Orthorhombic TaWO5 from first principles

This crystal was built from RuWO5 (Pmm2; itself made from Ta2O5 by substitution) by replacing Ru by Ta.

Structure relaxed by PBE in the program VASP. Relaxed separately: the machine-learned potential PET-OMat-S.

Computing times, on virtual CPUs of a shared server
Method | k-points | One run
PBE (VASP) | 4×8×5 | 3.1 min on 2 CPUs
r2SCAN (VASP) | 4×8×5 | 4.1 min on 6 CPUs
HSE06 (VASP) | 3×5×3 | 6.3 min on 16 CPUs
PET-OMat-S | n/a | under 1 s on 1 CPU
One run is the wall time to compute the 14-atom cell from scratch, at fixed geometry with those k-points, plus any analysis of its bands, orbitals and charges, which differs between methods.

A machine-learned potential finds that this structure, once disturbed, distorts and gains at least 98 meV per atom. The density of states is a broadened average over interpolated bands, and can be 20% or more from the value at the Fermi level itself.

Property | PBE | PET-OMat-S
Formation energy (eV/atom) | −2.349 | n/a
Volume per atom (Å³) | 12.71 | 12.84
Density of states within 0.4 eV of E_F (states/eV per atom) | 0.26 | n/a

It has no band gap in PBE, and the states at the Fermi level are mainly W d.

At 0 K, PET-OMat-S finds it unstable, with imaginary vibration at the zone centre (down to 187i cm⁻¹).

The crystal is orthorhombic (Pmma). Its primitive cell in extended XYZ format, in Å:
14
Lattice="0 -7.5117 0 -3.8524 0 0 0 0 -6.1483" pbc="T T T"
O -1.926 -1.878 -6.116
O -1.926 -5.634 -6.116
O -1.926 -3.756 -2.714
O -1.926 0 -3.369
O 0 -2.445 -4.195
O 0 -3.756 -0.785
O 0 -6.2 -1.889
O 0 -5.067 -4.195
O 0 0 -5.298
O 0 -1.311 -1.889
Ta 0 -1.878 -6.116
Ta 0 -5.634 -6.116
W 0 -3.756 -2.851
W 0 0 -3.233